Relaxed structures: Cd4HgS4Te

In Cd4HgS4Te, one S atom in 12 (site 3 of 4) was replaced by P or Sb. All runs used one cell of 30 atoms, in which the atoms and the lattice relaxed.

Cd4HgS4Te (Cm), relaxed in r2SCAN+D3(BJ)-ATM (our DFT code):
{"group": "Cm", "cell": {"a": 14.048, "b": 4.252, "c": 10.374, "beta": 119.93}, "sites": [["Cd", "2a", 0.1071, 0.5, 0.427], ["Cd", "2a", 0.1952, 0, 0.8057], ["Cd", "2a", 0.3197, 0.5, 0.2047], ["Cd", "2a", 0.3943, 0, 0.592], ["Hg", "2a", 0.4849, 0.5, 0.9717], ["S", "2a", 0.2043, 0, 0.5656], ["S", "2a", 0.2923, 0.5, 0.9436], ["S", "2a", 0.4061, 0, 0.3544], ["S", "2a", 0.4924, 0.5, 0.7309], ["Te", "2a", 0.1038, 0.5, 0.1545]]}

Cd4HgS4Te (Cm), relaxed in LDA (CP2K):
{"group": "Cm", "cell": {"a": 13.906, "b": 4.2, "c": 10.274, "beta": 119.68}, "sites": [["Cd", "2a", 0.1068, 0.5, 0.4254], ["Cd", "2a", 0.1957, 0, 0.8054], ["Cd", "2a", 0.3188, 0.5, 0.2051], ["Cd", "2a", 0.3948, 0, 0.5926], ["Hg", "2a", 0.4838, 0.5, 0.9707], ["S", "2a", 0.2042, 0, 0.565], ["S", "2a", 0.2933, 0.5, 0.9446], ["S", "2a", 0.4061, 0, 0.3546], ["S", "2a", 0.4932, 0.5, 0.7327], ["Te", "2a", 0.1035, 0.5, 0.1538]]}

P substituting for S (site 3 of 4) in Cd4HgS4Te (Cm), 1 in 12, relaxed in r2SCAN (our DFT code):
30
Lattice="7.0823 -6.2165 0.0553 7.0823 6.2165 0.0553 -5.08 0 9.1896" pbc="T T T"
Hg 7.125 -2.175 0.19
Hg 7.125 2.175 0.19
S 9.685 -2.081 0.518
P 2.801 0 0.524
S 9.685 2.081 0.518
Hg 0.48 0 1.014
Cd 3.369 -2.075 1.817
Cd 10.28 0 1.82
Cd 3.369 2.075 1.817
S 5.864 -2.114 2.44
S 5.864 2.114 2.44
S 12.743 0 2.654
Cd 6.503 0 3.726
Cd 6.514 -4.118 3.852
Cd 6.514 4.118 3.852
S 1.974 -2.094 4.029
S 1.974 2.094 4.029
S 9.042 0 4.055
Cd 2.674 0 5.295
Cd 2.624 -4.155 5.356
Cd 2.624 4.155 5.356
S 5.133 0 5.905
S 5.107 -4.114 5.965
S 5.107 4.114 5.965
Cd -1.611 0 7.312
Cd 5.622 -2.049 7.365
Cd 5.622 2.049 7.365
Te 1.308 -4.444 7.848
Te 1.27 0 7.761
Te 1.308 4.444 7.848

P substituting for S (site 3 of 4) in Cd4HgS4Te (Cm), 1 in 12, relaxed in PBEsol (our DFT code):
30
Lattice="7.022 -6.1866 0.0333 7.022 6.1866 0.0333 -5.0643 0 9.0663" pbc="T T T"
Hg 7.062 -2.144 0.192
Hg 7.062 2.144 0.192
S 9.597 -2.066 0.496
P 2.766 0 0.504
S 9.597 2.066 0.496
Hg 0.408 0 0.815
Cd 3.312 -2.066 1.782
Cd 10.205 0 1.784
Cd 3.312 2.066 1.782
S 5.789 -2.094 2.397
S 5.789 2.094 2.397
S 12.651 0 2.549
Cd 6.436 0 3.669
Cd 6.453 -4.109 3.754
Cd 6.453 4.109 3.754
S 1.947 -2.088 3.97
S 8.951 0 3.985
S 1.947 2.088 3.97
Cd 2.643 0 5.199
Cd 2.595 -4.137 5.282
Cd 2.595 4.137 5.282
S 5.076 0 5.822
S 5.058 -4.102 5.858
S 5.058 4.102 5.858
Cd 5.549 -2.049 7.245
Cd -1.564 0 7.204
Cd 5.549 2.049 7.245
Te 1.257 0 7.635
Te 1.269 -4.378 7.738
Te 1.269 4.378 7.738

P substituting for S (site 3 of 4) in Cd4HgS4Te (Cm), 1 in 12, relaxed in r2SCAN+D3(BJ)-ATM (our DFT code):
30
Lattice="7.0508 -6.1854 0.0578 7.0508 6.1854 0.0578 -5.0539 0 9.1547" pbc="T T T"
Hg 7.09 -2.164 0.186
Hg 7.09 2.164 0.186
S 9.639 -2.072 0.517
P 2.794 0 0.521
S 9.639 2.072 0.517
Hg 0.48 0 1.025
Cd 3.359 -2.068 1.812
Cd 10.232 0 1.815
Cd 3.359 2.068 1.812
S 5.841 -2.105 2.431
S 5.841 2.105 2.431
S 12.677 0 2.655
Cd 6.476 0 3.714
Cd 6.489 -4.098 3.843
Cd 6.489 4.098 3.843
S 1.969 -2.085 4.012
S 9.004 0 4.044
S 1.969 2.085 4.012
Cd 2.612 -4.134 5.342
Cd 2.666 0 5.276
Cd 2.612 4.134 5.342
S 5.086 -4.09 5.945
S 5.114 0 5.883
S 5.086 4.09 5.945
Cd 5.603 -2.037 7.342
Cd -1.608 0 7.281
Cd 5.603 2.037 7.342
Te 1.261 0 7.727
Te 1.308 -4.436 7.826
Te 1.308 4.436 7.826

P substituting for S (site 3 of 4) in Cd4HgS4Te (Cm), 1 in 12, relaxed in HSE06 (our DFT code):
30
Lattice="7.095 -6.2146 0.0584 7.095 6.2146 0.0584 -5.0852 0 9.2052" pbc="T T T"
Hg 7.147 -2.168 0.21
Hg 7.147 2.168 0.21
S 9.699 -2.077 0.524
P 2.796 0 0.528
S 9.699 2.077 0.524
Hg 0.455 0 0.944
Cd 3.363 -2.071 1.828
Cd 10.308 0 1.838
Cd 3.363 2.071 1.828
S 5.872 -2.114 2.44
S 5.872 2.114 2.44
S 12.785 0 2.647
Cd 6.514 0 3.734
Cd 6.524 -4.117 3.857
Cd 6.524 4.117 3.857
S 1.976 -2.094 4.049
S 1.976 2.094 4.049
S 9.058 0 4.071
Cd 2.682 0 5.312
Cd 2.642 -4.157 5.368
Cd 2.642 4.157 5.368
S 5.145 0 5.92
S 5.123 -4.117 5.981
S 5.123 4.117 5.981
Cd -1.59 0 7.337
Cd 5.629 -2.05 7.382
Cd 5.629 2.05 7.382
Te 1.289 0 7.786
Te 1.309 -4.433 7.861
Te 1.309 4.433 7.861

P substituting for S (site 3 of 4) in Cd4HgS4Te (Cm), 1 in 12, relaxed in LDA (CP2K):
30
Lattice="6.9917 -6.1787 0.0255 6.9917 6.1787 0.0255 -5.0522 0 8.9987" pbc="T T T"
Hg 7.047 -2.111 0.223
Hg 7.047 2.111 0.223
S 9.555 -2.059 0.49
P 2.731 0 0.493
S 9.555 2.059 0.49
Hg 0.359 0 0.672
Cd 3.282 -2.055 1.758
Cd 10.176 0 1.772
Cd 3.282 2.055 1.758
S 5.751 -2.085 2.381
S -1.367 0 2.433
S 5.751 2.085 2.381
Cd 6.406 0 3.646
Cd 6.423 -4.114 3.703
Cd 6.423 4.114 3.703
S 1.936 -2.083 3.937
S 1.936 2.083 3.937
S 8.91 0 3.956
Cd 2.579 -4.127 5.244
Cd 2.625 0 5.16
Cd 2.579 4.127 5.244
S 5.034 -4.105 5.802
S 5.049 0 5.785
S 5.034 4.105 5.802
Cd 5.516 -2.056 7.18
Cd -1.533 0 7.154
Cd 5.516 2.056 7.18
Te 1.254 0 7.578
Te 1.249 -4.306 7.68
Te 1.249 4.306 7.68

Sb substituting for S (site 3 of 4) in Cd4HgS4Te (Cm), 1 in 12, relaxed in r2SCAN (our DFT code):
30
Lattice="7.1271 -6.3353 0.0061 7.1271 6.3353 0.0061 -5.1756 0 9.1986" pbc="T T T"
Hg 7.144 -2.163 0.17
Hg 7.144 2.163 0.17
S 9.723 -2.062 0.474
Sb 2.839 0 0.472
S 9.723 2.062 0.474
Hg 0.213 0 0.709
Cd 10.329 0 1.818
Cd 3.386 -2.29 1.888
Cd 3.386 2.29 1.888
S 5.907 -2.144 2.43
S 5.907 2.144 2.43
S 12.791 0 2.587
Cd 6.565 -4.214 3.745
Cd 6.51 0 3.714
Cd 6.565 4.214 3.745
S 9.052 0 4.041
S 1.973 -2.15 4.055
S 1.973 2.15 4.055
Cd 2.716 0 5.22
Cd 2.599 -4.252 5.366
Cd 2.599 4.252 5.366
S 5.108 -4.162 5.853
S 5.154 0 5.895
S 5.108 4.162 5.853
Cd -1.495 0 7.063
Cd 5.575 -2.11 7.319
Cd 5.575 2.11 7.319
Te 1.315 0 7.687
Te 1.22 -4.377 7.83
Te 1.22 4.377 7.83

Sb substituting for S (site 3 of 4) in Cd4HgS4Te (Cm), 1 in 12, relaxed in PBEsol (our DFT code):
30
Lattice="7.0593 -6.2696 0.0111 7.0593 6.2696 0.0111 -5.1198 0 9.1137" pbc="T T T"
Hg 7.086 -2.137 0.178
Hg 7.086 2.137 0.178
S 9.631 -2.043 0.475
Sb 2.808 0 0.47
S 9.631 2.043 0.475
Hg 0.182 0 0.663
Cd 10.235 0 1.812
Cd 3.352 -2.266 1.881
Cd 3.352 2.266 1.881
S 5.849 -2.121 2.408
S 5.849 2.121 2.408
S 12.673 0 2.572
Cd 6.509 -4.17 3.713
Cd 6.445 0 3.685
Cd 6.509 4.17 3.713
S 1.959 -2.128 4.027
S 8.965 0 4.01
S 1.959 2.128 4.027
Cd 2.69 0 5.188
Cd 2.582 -4.212 5.322
Cd 2.582 4.212 5.322
S 5.066 -4.119 5.804
S 5.066 4.119 5.804
S 5.11 0 5.851
Cd -1.473 0 7
Cd 5.534 -2.09 7.258
Cd 5.534 2.09 7.258
Te 1.3 0 7.625
Te 1.217 -4.338 7.764
Te 1.217 4.338 7.764

Sb substituting for S (site 3 of 4) in Cd4HgS4Te (Cm), 1 in 12, relaxed in r2SCAN+D3(BJ)-ATM (our DFT code):
30
Lattice="7.096 -6.3026 0.0077 7.096 6.3026 0.0077 -5.1509 0 9.1644" pbc="T T T"
Hg 7.104 -2.155 0.162
Hg 7.104 2.155 0.162
S 9.675 -2.053 0.47
Sb 2.841 0 0.466
S 9.675 2.053 0.47
Hg 0.226 0 0.747
Cd 10.278 0 1.809
Cd 3.376 -2.283 1.882
Cd 3.376 2.283 1.882
S 5.885 -2.133 2.419
S 5.885 2.133 2.419
S 12.724 0 2.593
Cd 6.541 -4.19 3.736
Cd 6.483 0 3.698
Cd 6.541 4.19 3.736
S 1.968 -2.141 4.039
S 9.014 0 4.026
S 1.968 2.141 4.039
Cd 2.709 0 5.197
Cd 2.585 -4.232 5.351
Cd 2.585 4.232 5.351
S 5.085 -4.133 5.831
S 5.085 4.133 5.831
S 5.136 0 5.872
Cd -1.494 0 7.026
Cd 5.554 -2.097 7.296
Cd 5.554 2.097 7.296
Te 1.306 0 7.651
Te 1.219 -4.376 7.808
Te 1.219 4.376 7.808

Sb substituting for S (site 3 of 4) in Cd4HgS4Te (Cm), 1 in 12, relaxed in HSE06 (our DFT code):
30
Lattice="7.1388 -6.324 0.0203 7.1388 6.324 0.0203 -5.1657 0 9.2262" pbc="T T T"
Hg 7.185 -2.142 0.216
Hg 7.185 2.142 0.216
S 9.747 -2.068 0.504
Sb 2.797 0 0.479
S 9.747 2.068 0.504
Hg 0.156 0 0.576
Cd 3.392 -2.258 1.921
Cd 10.369 0 1.854
Cd 3.392 2.258 1.921
S 5.925 -2.137 2.447
S 5.925 2.137 2.447
S 12.847 0 2.58
Cd 6.53 0 3.749
Cd 6.58 -4.214 3.762
Cd 6.58 4.214 3.762
S 1.982 -2.143 4.091
S 9.079 0 4.078
S 1.982 2.143 4.091
Cd 2.724 0 5.275
Cd 2.631 -4.246 5.386
Cd 2.631 4.246 5.386
S 5.135 -4.163 5.885
S 5.173 0 5.937
S 5.135 4.163 5.885
Cd -1.494 0 7.121
Cd 5.588 -2.114 7.36
Cd 5.588 2.114 7.36
Te 1.33 0 7.748
Te 1.229 -4.321 7.851
Te 1.229 4.321 7.851

Sb substituting for S (site 3 of 4) in Cd4HgS4Te (Cm), 1 in 12, relaxed in LDA (CP2K):
30
Lattice="7.0286 -6.2446 0.0116 7.0286 6.2446 0.0116 -5.0967 0 9.0556" pbc="T T T"
Hg 7.074 -2.109 0.208
Hg 7.074 2.109 0.208
S 9.592 -2.039 0.474
Sb 2.758 0 0.472
S 9.592 2.039 0.474
Hg 0.135 0 0.583
Cd 10.197 0 1.803
Cd 3.335 -2.239 1.858
Cd 3.335 2.239 1.858
S 5.819 -2.11 2.395
S 5.819 2.11 2.395
S 12.629 0 2.536
Cd 6.486 -4.16 3.683
Cd 6.419 0 3.67
Cd 6.486 4.16 3.683
S 1.955 -2.118 3.999
S 8.927 0 3.99
S 1.955 2.118 3.999
Cd 2.678 0 5.164
Cd 2.572 -4.193 5.293
Cd 2.572 4.193 5.293
S 5.048 -4.115 5.767
S 5.09 0 5.823
S 5.048 4.115 5.767
Cd -1.456 0 6.985
Cd 5.512 -2.091 7.207
Cd 5.512 2.091 7.207
Te 1.301 0 7.583
Te 1.206 -4.279 7.715
Te 1.206 4.279 7.715
